Trigonal Ca6V3FeO12 from first principles

The starting structure is that of Ca6FeCo3O12 (C2), with Co replaced by V.

Method
VASP relaxed the atoms and the lattice in PBE+U, with PBE PAW potentials (O, Ca_pv, V_pv, Fe_pv), a 520 eV cutoff, Gaussian smearing of 0.05 eV, U = 3.25 eV on V d, U = 5.3 eV on Fe d and 4×4×4 k-points along the computed cell's own vectors. r2SCAN was run once at that geometry, with no U, from the same starting spins. The spins are collinear and spin–orbit coupling is left out, so no moment has an orbital part. An atom's moment is the part within a sphere round it, so the atoms' moments needn't add up to the cell's. In a test, such moments on V to Ni lay typically 0.2 to 0.4 μB from measured ordered moments. In a test, a search of spin orders like the one below ended with antiparallel spins for three in four known antiferromagnets, and with parallel ones for seven in eight ferromagnets.

Computing times, on virtual CPUs of a shared server
Method | k-points | Work | Runs | Total CPU time
PBE+U (VASP) | 4×4×4 | 1 cell of 22 atoms, relaxed | 8 | 2.3 h
r2SCAN (VASP) | 4×4×4 | 1 cell of 22 atoms, fixed geometry | 1 | 38 min
A total includes any relaxation, mostly from another method's geometry, and further runs for band edges, spin states, other properties or references, whose cells and meshes can differ.

The PBE+U formation energy is against the pure elements, each relaxed by the same method but with no U on V or Fe. It includes the fitted corrections of Wang et al. (2021) that the Materials Project uses: −0.687 eV for each O, −1.700 eV for each V and −2.256 eV for each Fe. In a test on known compounds, such values lay typically 0.05 eV per atom from measured enthalpies, and over 0.18 in one case of ten. It doesn't show whether the crystal is stable against other compounds.

Results
Property | Method and value
Net spin moment of the 22-atom cell | PBE+U gives 9.00 μB, r2SCAN gives 9.00 μB
Formation energy | PBE+U gives −2.852 eV/atom
Volume | PBE+U gives 12.25 Å³ per atom

In PBE+U the state given has parallel spins, and a gap at the computed k-points. Its spins started with sizes of 3 μB on V and 5 μB on Fe. The crystal was first relaxed from a start with parallel spins, and two other patterns of signs were then tried at that geometry. The first state is the one given. The nearest other had antiparallel spins that don't cancel, with a net moment of 1.00 μB for this cell, and lay 4 meV per atom of Fe or V above it. So small a difference leaves the true order open. The relaxation kept the symmetry of the atoms and their starting spins. Any distortions of under 0.02 Å were then averaged out. The crystal started in the space group C2 and ended in R32.

Structure
The crystal is trigonal, R32 (No. 155, hexagonal axes), with a = 9.327 Å, c = 10.731 Å. These and the sites are of the conventional cell, and the computed one has 22 atoms.

Element | Site | Position | Spin moment in PBE+U (μB) | Spin moment in r2SCAN (μB)
O | 18f | 0.0159, 0.1699, 0.1243 | −0.03 | −0.02
O | 18f | 0.1855, 0.1600, 0.3614 | 0.03 | 0.07
Ca | 9d | 0, 0.3631, 0 | 0.01 | 0.01
Ca | 9e | 0, 0.6395, 1/2 | 0.01 | 0.02
V | 6c | 0, 0, 0.2541 | 1.77 | 1.54
V | 3a | 0, 0, 0 | 1.21 | 1.40
Fe | 3b | 0, 0, 1/2 | 3.72 | 3.62